Relaxed structures: YScInN3

In YScInN3, every Y atom was replaced by Al, Ga or Gd. Each began in the structure of YScInN3, and the atoms and the lattice relaxed within its symmetry.

AlScInN3 (P3m1), relaxed in PBE (VASP):
{"group": "P3m1", "cell": {"a": 3.151, "c": 7.689}, "sites": [["Al", "1c", "2/3", "1/3", 0.3293], ["In", "1b", "1/3", "2/3", 0.6622], ["N", "1a", 0, 0, 0.4718], ["N", "1b", "1/3", "2/3", 0.181], ["N", "1c", "2/3", "1/3", 0.8445], ["Sc", "1a", 0, 0, 0.0112]]}

GaScInN3 (P3m1), relaxed in PBE (VASP):
{"group": "P3m1", "cell": {"a": 3.203, "c": 7.733}, "sites": [["Ga", "1c", "2/3", "1/3", 0.3279], ["In", "1b", "1/3", "2/3", 0.6649], ["N", "1a", 0, 0, 0.4803], ["N", "1b", "1/3", "2/3", 0.1729], ["N", "1c", "2/3", "1/3", 0.8449], ["Sc", "1a", 0, 0, 0.0091]]}
